Relaxed structures: LaCoC2

In LaCoC2, every Co atom was replaced by Cu, Ru or Pt. Each began in the structure of LaCoC2, and the atoms and the lattice relaxed within its symmetry.

LaCoC2 (Amm2), relaxed in PBEsol:
{"group": "Amm2", "cell": {"a": 3.901, "b": 4.518, "c": 6.01}, "sites": [["C", "4e", 0.5, 0.1523, 0.3071], ["Co", "2b", 0.5, 0, 0.6154], ["La", "2a", 0, 0, 0.0018]]}

LaCuC2 (Amm2), relaxed in r2SCAN:
{"group": "Amm2", "cell": {"a": 4.017, "b": 4.549, "c": 6.359}, "sites": [["C", "4e", 0.5, 0.1481, 0.3056], ["Cu", "2b", 0.5, 0, 0.6191], ["La", "2a", 0, 0, 0.0009]]}

LaPtC2 (Amm2), relaxed in r2SCAN:
{"group": "Amm2", "cell": {"a": 4.019, "b": 4.704, "c": 6.62}, "sites": [["C", "4e", 0.5, 0.1445, 0.307], ["La", "2a", 0, 0, 0.0022], ["Pt", "2b", 0.5, 0, 0.6152]]}

LaRuC2 (Amm2), held on the lattice of LaCoC2, relaxed in PBEsol:
{"group": "Amm2", "cell": {"a": 3.901, "b": 4.518, "c": 6.01}, "sites": [["C", "4e", 0.5, 0.1515, 0.3008], ["La", "2a", 0, 0, 0.0104], ["Ru", "2b", 0.5, 0, 0.6193]]}

LaRuC2 (Amm2), held on the lattice of LaCoC2, relaxed in r2SCAN:
{"group": "Amm2", "cell": {"a": 3.937, "b": 4.529, "c": 6.108}, "sites": [["C", "4e", 0.5, 0.1505, 0.3017], ["La", "2a", 0, 0, 0.0085], ["Ru", "2b", 0.5, 0, 0.6194]]}
